Relaxed structures: GeO2

Films of GeO2 with (101) faces were cut to different thicknesses. Each has the bulk's composition, and bare surfaces. The in-plane lattice was held at the bulk's, and all atoms relaxed.

The (101) surface of GeO2 (P42/mnm), 4.8 Å film, relaxed in LDA (VASP):
12
Lattice="4.3835 0 0 0 5.2407 0 0 0 16.8682" pbc="T T F"
O 1.246 0.347 6.366
O 0.945 2.968 6.366
Ge 1.593 1.718 7.372
Ge 0.599 4.339 7.372
O 3.224 2.06 7.91
O 3.351 4.68 7.91
O 1.032 1.089 8.958
O 1.159 3.709 8.958
Ge 3.784 1.43 9.496
Ge 2.791 4.05 9.496
O 3.137 0.181 10.503
O 3.438 2.801 10.503

The (101) surface of GeO2 (P42/mnm), 7.2 Å film, relaxed in LDA (VASP):
18
Lattice="4.3835 0 0 0 5.2407 0 0 0 19.2685" pbc="T T F"
O 1.411 2.53 6.447
O 0.781 5.151 6.447
Ge 1.968 1.05 7.255
Ge 0.223 3.67 7.255
O 3.572 2.188 7.887
O 3.004 4.808 7.887
O 1.336 0.997 8.967
O 0.856 3.618 8.967
Ge 0 2.099 9.634
Ge 2.192 4.719 9.634
O 3.527 0.58 10.302
O 3.048 3.2 10.302
O 0.812 2.01 11.382
O 1.38 4.63 11.382
Ge 4.16 0.527 12.014
Ge 2.415 3.148 12.014
O 2.973 1.667 12.822
O 3.603 4.288 12.822

The (101) surface of GeO2 (P42/mnm), 9.6 Å film, relaxed in LDA (VASP):
24
Lattice="4.3835 0 0 0 5.2407 0 0 0 21.6688" pbc="T T F"
O 1.395 2.54 6.44
O 0.796 5.16 6.44
Ge 1.955 1.067 7.261
Ge 0.237 3.688 7.261
O 3.552 2.196 7.882
O 3.023 4.817 7.882
O 1.337 0.995 8.968
O 0.854 3.615 8.968
Ge 4.327 2.099 9.619
Ge 2.248 4.719 9.619
O 3.552 0.585 10.361
O 3.023 3.205 10.361
O 0.832 2.042 11.307
O 1.36 4.662 11.307
Ge 0.057 0.528 12.05
Ge 2.135 3.149 12.05
O 3.046 1.632 12.701
O 3.529 4.252 12.701
O 0.831 0.431 13.786
O 1.361 3.051 13.786
Ge 2.428 1.56 14.408
Ge 4.147 4.18 14.408
O 2.988 0.087 15.229
O 3.587 2.707 15.229
